Mg2Zr3O8 (C2/m)

This crystal was modelled from Ca2Zr3O8 (C2/m) by replacing Ca by Mg.

How was it computed?
The geometry is from r2SCAN (VASP, 520 eV cutoff) under symmetry constraints. Single-point runs followed with the hybrid HSE06 (VASP). Values from PBEsol (VASP) and the machine-learned potential SevenNet-l3i5 follow a separate relaxation.

Computing times, on virtual CPUs of a shared AMD EPYC server
Method | k-points | One run
r2SCAN (VASP) | 5×5×5 | 3.9 min on 6 CPUs
PBEsol (VASP) | 5×5×5 | 5.2 min on 1 CPU
HSE06 (VASP) | 3×3×3 | 6.6 min on 16 CPUs
SevenNet-l3i5 | n/a | under 1 s on 1 CPU
One run is the wall time to compute the 13-atom cell from scratch, at fixed geometry with those k-points, plus any analysis of its bands, orbitals and charges, which differs between methods.

The cell's proportions changed by 26% as it relaxed.

What does the calculation predict?
Property | Method and value
Band gap (eV) | r2SCAN gives 4.34, HSE06 gives 5.45, PBEsol gives 3.82
Formation energy (eV/atom) | r2SCAN gives −3.383, PBEsol gives −3.168, SevenNet-l3i5 gives −3.006
Volume per atom (Å³) | r2SCAN gives 12.92, PBEsol gives 12.83, SevenNet-l3i5 gives 13.37

In r2SCAN the gap is indirect; the valence edge is mainly O p; the conduction edge is mainly Zr d.

What is known of its stability?
At 0 K, SevenNet-l3i5 finds no imaginary vibration at the zone centre.

Where are the atoms?
{"space_group": "C2/m (No. 12)", "abc_angstrom": [9.959, 6.269, 5.469], "angles": [90, 100.34, 90], "sites": [["O", "4i", 0.1031, 0, 0.3629], ["O", "4i", 0.6023, 0, 0.359], ["O", "8j", 0.3755, 0.2733, 0.1375], ["Mg", "4i", 0.7024, 0, 0.0724], ["Zr", "2a", 0, 0, 0], ["Zr", "4h", 0, 0.2581, 0.5]]}

Mg has 5 O at 2.00 to 2.21 Å; Zr has 6 O at 2.05 to 2.15 Å.